Tetragonal Zn4SSeTe2 from first principles

This crystal was derived from Cd4SSeTe2 (P-4m2; itself made from Cd2SeTe by substitution) by replacing Cd by Zn.

How was it computed?
VASP relaxed the cell in PBEsol, with PBE PAW potentials (S, Zn, Se, Te), a 500 eV cutoff, Gaussian smearing of 0.1 eV. That geometry also served for the hybrid HSE06 (VASP). A copy was also relaxed with the machine-learned potential SevenNet-l3i5.

Computing times, on virtual CPUs of a shared Intel Xeon server
Method | k-points | One run
PBEsol (VASP) | 10×10×4 | not given
r2SCAN (GPAW) | 10×10×4 | 4.9 min on 8 CPUs
SCAN0 (VASP) | 5×5×2 | not given
HSE06 (VASP) | 5×5×2 | not given
SevenNet-l3i5 | n/a | under 1 s on 1 CPU
One run is the wall time to compute the 8-atom cell from scratch, at fixed geometry with those k-points, plus any analysis of its bands, orbitals and charges, which differs between methods.

Spin-orbit coupling is left out of the properties listed below, though the crystal holds Te. The formation energy's elemental references include the S8 molecule.

Where are the atoms?
The crystal is tetragonal, P-4m2 (No. 115), with a = 4.101 Å, c = 11.536 Å. Its sites are S 1b (1/2, 1/2, 0); Se 1c (1/2, 1/2, 1/2); Zn 2g (1/2, 0, 0.3810), 2g (0, 1/2, 0.1061); Te 2e (0, 0, 0.2437).

What does the calculation predict?
Property | PBEsol | HSE06 | SevenNet-l3i5
Band gap (eV) | 0.90 | 1.97 | n/a
Formation energy (eV/atom) | −0.527 | n/a | −0.583
Volume per atom (Å³) | 24.25 | n/a | 25.64
Bulk modulus (GPa) | 59 | n/a | 53
Shear modulus (GPa) | 27 | n/a | 21
Debye temperature from elasticity (K) | 257 | n/a | 230

In PBEsol the gap is direct. SCAN0 typically makes a semiconductor's gap 0.7 eV too wide. The hybrid SCAN0 in the program VASP disagrees on the band gap, giving 2.81 eV. The force field Stillinger-Weber disagrees on the bulk modulus, giving 82 GPa. LMBJ in the program VASP has no result, as it failed a test of convergence.

What is known of its stability?
At 0 K, PBEsol finds no imaginary vibration at the zone centre.